Relaxed structures: Ni2Se3

Films of Ni2Se3 with (0001) faces were cut to different thicknesses. Each has the bulk's composition, and bare surfaces. The in-plane lattice was held at the bulk's, and all atoms relaxed.

Ni2Se3 (R-3c), relaxed in vdW-DF3-opt1 (Quantum ESPRESSO):
{"group": "R-3c", "cell": {"a": 6.13, "c": 15.676}, "sites": [["Ni", "12c", 0, 0, 0.1519], ["Se", "18e", 0, 0.3081, 0.25]]}

The (0001) surface of Ni2Se3 (R-3c), 5.2 Å film, spin-polarized, relaxed in PBEsol (our DFT code):
10
Lattice="6.1035 0 0 -3.0517 5.2858 0 0 0 17.7117" pbc="T T F"
Se 0.809 1.762 7.473
Se -1.93 3.704 7.473
Se 1.121 5.105 7.473
Ni 3.052 1.762 7.696
Ni 0 0 8.856
Ni 0 3.524 8.856
Ni 3.052 1.762 10.016
Se -0.809 1.762 10.239
Se 1.93 3.704 10.239
Se -1.121 5.105 10.239

The (0001) surface of Ni2Se3 (R-3c), 7.8 Å film, relaxed in PBEsol (our DFT code):
15
Lattice="6.1035 0 0 -3.0517 5.2858 0 0 0 20.3019" pbc="T T F"
Se 4.069 0 7.634
Se 1.017 1.762 7.634
Se -2.034 3.524 7.634
Ni 0 0 8.82
Ni 3.052 1.762 8.82
Ni 0 3.524 8.82
Se 2.035 0 10.151
Se -1.017 1.762 10.151
Se 2.034 3.524 10.151
Ni 0 0 11.482
Ni 3.052 1.762 11.482
Ni 0 3.524 11.482
Se 4.069 0 12.667
Se 1.017 1.762 12.667
Se -2.035 3.524 12.667

The (0001) surface of Ni2Se3 (R-3c), 10.4 Å film, relaxed in PBEsol (our DFT code):
20
Lattice="6.1035 0 0 -3.0517 5.2858 0 0 0 22.892" pbc="T T F"
Se 0.999 1.793 7.626
Se -1.999 3.524 7.626
Se 0.999 5.255 7.626
Ni 0 0 8.817
Ni 3.052 1.762 8.817
Ni 0 3.524 8.88
Se 2.033 0.003 10.104
Se 5.085 1.759 10.104
Se 2.038 3.524 10.104
Ni 0 0 11.446
Ni 3.052 1.762 11.446
Se 4.071 0.003 12.788
Se 1.019 1.759 12.788
Se 4.066 3.524 12.788
Ni 0 3.524 14.012
Ni 0 0 14.075
Ni 3.052 1.762 14.075
Se -0.999 1.793 15.266
Se 1.999 3.524 15.266
Se -0.999 5.255 15.266

The (0001) surface of Ni2Se3 (R-3c), 13.0 Å film, relaxed in PBEsol (our DFT code):
25
Lattice="6.1035 0 0 -3.0517 5.2858 0 0 0 25.4822" pbc="T T F"
Se 1.001 1.772 7.674
Se -2.017 3.533 7.674
Se 1.016 5.267 7.674
Ni 0 0 8.875
Ni 3.052 1.762 8.852
Ni 0 3.524 8.894
Se -0.999 1.758 10.147
Se 2.028 3.541 10.147
Se -1.029 5.272 10.147
Ni 3.052 1.762 11.407
Ni 0 0 11.583
Se 4.051 0.031 12.741
Se 1.054 1.762 12.741
Se 4.051 3.492 12.741
Ni 0 3.524 13.9
Ni 3.052 1.762 14.075
Se -0.999 1.765 15.336
Se 2.022 3.538 15.336
Se -1.023 5.268 15.336
Ni 0 0 16.588
Ni 3.052 1.762 16.63
Ni 0 3.524 16.607
Se 1.001 1.752 17.808
Se -2.035 3.543 17.808
Se 1.034 5.277 17.808

The (0001) surface of Ni2Se3 (R-3c), 13.0 Å film, relaxed in vdW-DF3-opt1 (Quantum ESPRESSO):
25
Lattice="6.1304 0 0 -3.0652 5.3091 0 0 0 25.4822" pbc="T T F"
Se 1.008 1.779 7.615
Se -2.028 3.546 7.615
Se 1.02 5.292 7.615
Ni 0 0 8.83
Ni 3.065 1.77 8.813
Ni 0 3.539 8.848
Se -1 1.766 10.121
Se 2.036 3.56 10.121
Se -1.036 5.292 10.121
Ni 3.065 1.77 11.393
Ni 0 0 11.583
Se 4.067 0.035 12.741
Se 1.062 1.77 12.741
Se 4.067 3.505 12.741
Ni 0 3.539 13.899
Ni 3.065 1.77 14.09
Se -1 1.774 15.361
Se 2.029 3.556 15.361
Se -1.029 5.288 15.361
Ni 0 0 16.634
Ni 3.065 1.77 16.669
Ni 0 3.539 16.653
Se 1.008 1.76 17.867
Se -2.045 3.556 17.867
Se 1.037 5.302 17.867
